Crystal record: Ge7Si2C (R3m)

The starting structure is that of Ge (Fd-3m), with 1/10 of the Ge replaced by C and 1/5 of the Ge replaced by Si in one ordered arrangement.

We optimised the atoms and lattice with plane-wave r2SCAN in VASP, keeping the symmetry. For comparison we relaxed it with the machine-learned potential PET-OMat-S.

Computing times, on virtual CPUs of a shared Intel Xeon server
Method | k-points | One run
r2SCAN (VASP) | 9×9×9 | 4 min on 8 CPUs
MS2 (VASP) | 9×9×9 | 8.5 min on 2 CPUs
HSE06 (VASP) | 8×8×8 | 4.5 h on 16 CPUs
PET-OMat-S | n/a | under 1 s on 1 CPU
One run is the wall time to compute the 10-atom cell from scratch, at fixed geometry with those k-points, plus any analysis of its bands, orbitals and charges, which differs between methods. HSE06 (VASP) takes its exact exchange from every second k-point along each axis.

A machine-learned potential finds that this structure, once disturbed, distorts and gains at least 76 meV per atom. The formation energy's elemental references include diamond-cubic C. The density of states is a broadened average over interpolated bands, and can be 20% or more from the value at the Fermi level itself.

{"space_group": "R3m (No. 160, hexagonal axes)", "abc_angstrom": [3.833, 3.833, 47.169], "angles": [90, 90, 120], "sites": [["C", "3a", 0, 0, 0.5498], ["Si", "3a", 0, 0, 0.8038], ["Si", "3a", 0, 0, 0.2053], ["Ge", "3a", 0, 0, 0.9965], ["Ge", "3a", 0, 0, 0.349], ["Ge", "3a", 0, 0, 0.4007], ["Ge", "3a", 0, 0, 0.7531], ["Ge", "3a", 0, 0, 0.1546], ["Ge", "3a", 0, 0, 0.5922], ["Ge", "3a", 0, 0, 0.945]]}

At 0 K, PET-OMat-S finds no imaginary vibration in a supercell of 40 atoms. In r2SCAN it is unstable against its elements.

Method | Formation energy (eV/atom) | Volume per atom (Å³) | Bulk modulus (GPa) | Density of states at E_F (states/eV per atom)
r2SCAN | 0.282 | 20.01 | n/a | 0.06
PET-OMat-S | 0.286 | 20.60 | 70 | n/a

It has no band gap in r2SCAN. It has none in HSE06 either.